Relaxed structures: Ga4Al2Sb2PN3

In Ga4Al2Sb2PN3, every Ga atom was replaced by B or In. Each began in the structure of Ga4Al2Sb2PN3, and the atoms and the lattice relaxed within its symmetry.

In4Al2Sb2PN3 (Pm), held on the lattice of Ga4Al2Sb2PN3, relaxed in PBEsol:
{"group": "Pm", "cell": {"a": 6.995, "b": 3.335, "c": 9.369, "beta": 92.92}, "sites": [["Al", "1a", 0.3995, 0, 0.6321], ["Al", "1b", 0.7759, 0.5, 0.6307], ["In", "1a", 0.0406, 0, 0.0409], ["In", "1a", 0.6138, 0, 0.3624], ["In", "1b", 0.1215, 0.5, 0.3933], ["In", "1b", 0.4247, 0.5, 0.9032], ["N", "1a", 0.3189, 0, 0.4452], ["N", "1b", 0.5238, 0.5, 0.679], ["N", "1b", 0.8047, 0.5, 0.4375], ["P", "1b", 0.2625, 0.5, 0.1506], ["Sb", "1a", 0.046, 0, 0.746], ["Sb", "1a", 0.668, 0, 0.079]]}
